Pt5NiP (P4/mmm)

The starting structure is a calculated one from the Alexandria database (agm002178729).

We optimised the atoms and lattice with plane-wave PBEsol in VASP, keeping the symmetry. For comparison we relaxed it with the machine-learned potential PET-OMat-S.

Computing times, on virtual CPUs of a shared Intel Xeon server
Method | k-points | One run
PBEsol (VASP) | 6×6×6 | not given
rSCAN (VASP) | 6×6×6 | not given
PET-OMat-S | n/a | under 1 s on 1 CPU
PBEsol+DMFT (w2dynamics) | 10×10×6 | 11 min on 8 CPUs
One run is the wall time to compute the 14-atom cell from scratch, at fixed geometry with those k-points, plus any analysis of its bands, orbitals and charges, which differs between methods. DMFT's k-points and times are for primitive cells, which can have fewer atoms, and one run covers its bands and all the iterations of its loop.

The formation energy's elemental references include orthorhombic P. The anisotropy is the energy with the spins across an axis, as a mean over such directions, less that with them along it. Here that axis is the magnetic structure's main axis of symmetry. It is the spin-orbit part alone, with no dipolar or shape energy, for a perfectly ordered crystal at 0 K, from the magnetic force theorem on a finer k-mesh than the one listed (in the first method, 12×12×12). In tests on 17 metals, PBEsol gave the measured sign for 16, but came within a factor of two for only 10. Bulk Pt5NiP was computed with one antiparallel order, which can lower its symmetry. At its relaxed geometry under PBEsol, the parallel order ends within 15 meV per magnetic atom, so the true order is left open.

Formation energy (eV/atom): PBEsol gives −0.220, PET-OMat-S gives −0.216
Volume per atom (Å³): PBEsol gives 14.51, PET-OMat-S gives 15.03
Magnetocrystalline anisotropy (positive for an easy axis), in meV/atom: PBEsol gives −0.385
Magnetocrystalline anisotropy per volume (positive for an easy axis), in MJ/m³: PBEsol gives −4.25

It has no band gap in PBEsol, and the states at the Fermi level are mainly Pt d and Ni d. Dynamical mean-field theory (PBEsol+DMFT in w2dynamics; U = 8.5 eV and J = 0.93 eV on Ni d; a static U of 2 eV on P p) describes the paramagnet at 600 K. Such results depend on U and J, and some true Mott insulators stay metals. The paramagnet is a Fermi liquid. It has a mass enhancement of 1.5 and no large unscreened d moment.

At 0 K, PET-OMat-S finds no imaginary vibration in a supercell of 56 atoms.

The crystal is tetragonal (P4/mmm). Its 14-atom cell in fractional coordinates:
a, b, c = 5.443, 5.443, 7.862 Å; α, β, γ = 69.74°, 69.74°, 90°
P 0.75 0.25 0.5
P 0.25 0.75 0.5
Ni 0 0 0
Ni 0.5 0.5 0
Pt 0.5 0 0
Pt 0.8937 0.3937 0.7126
Pt 0.1063 0.6063 0.2874
Pt 0.8937 0.8937 0.7126
Pt 0.1063 0.1063 0.2874
Pt 0 0.5 0
Pt 0.3937 0.8937 0.7126
Pt 0.6063 0.1063 0.2874
Pt 0.3937 0.3937 0.7126
Pt 0.6063 0.6063 0.2874